Relaxed structures: Ga2O3

Biaxial strain was applied to Ga2O3 in the (0001) plane. Positive strain is tensile. The atoms and the rest of the lattice relaxed, so that the only stress is the imposed one.

Ga2O3 (R-3c), -1% biaxial strain in the (0001) plane, relaxed in PBE (VASP):
{"group": "R-3c", "cell": {"a": 5.015, "c": 13.741}, "sites": [["Ga", "12c", 0, 0, 0.1447], ["O", "18e", 0, 0.3033, 0.75]]}

Ga2O3 (R-3c), -0.5% biaxial strain in the (0001) plane, relaxed in PBE (VASP):
{"group": "R-3c", "cell": {"a": 5.04, "c": 13.691}, "sites": [["Ga", "12c", 0, 0, 0.1444], ["O", "18e", 0, 0.3032, 0.75]]}

Ga2O3 (R-3c), +0.5% biaxial strain in the (0001) plane, relaxed in PBE (VASP):
{"group": "R-3c", "cell": {"a": 5.091, "c": 13.595}, "sites": [["Ga", "12c", 0, 0, 0.1438], ["O", "18e", 0, 0.303, 0.75]]}

Ga2O3 (R-3c), +1% biaxial strain in the (0001) plane, relaxed in PBE (VASP):
{"group": "R-3c", "cell": {"a": 5.116, "c": 13.548}, "sites": [["Ga", "12c", 0, 0, 0.1435], ["O", "18e", 0, 0.3029, 0.25]]}

Ga2O3 (R-3c), +1% biaxial strain in the (0001) plane, other dimensions held, relaxed in PBE (VASP):
{"group": "R-3c", "cell": {"a": 5.116, "c": 13.643}, "sites": [["Ga", "12c", 0, 0, 0.1437], ["O", "18e", 0, 0.3029, 0.25]]}
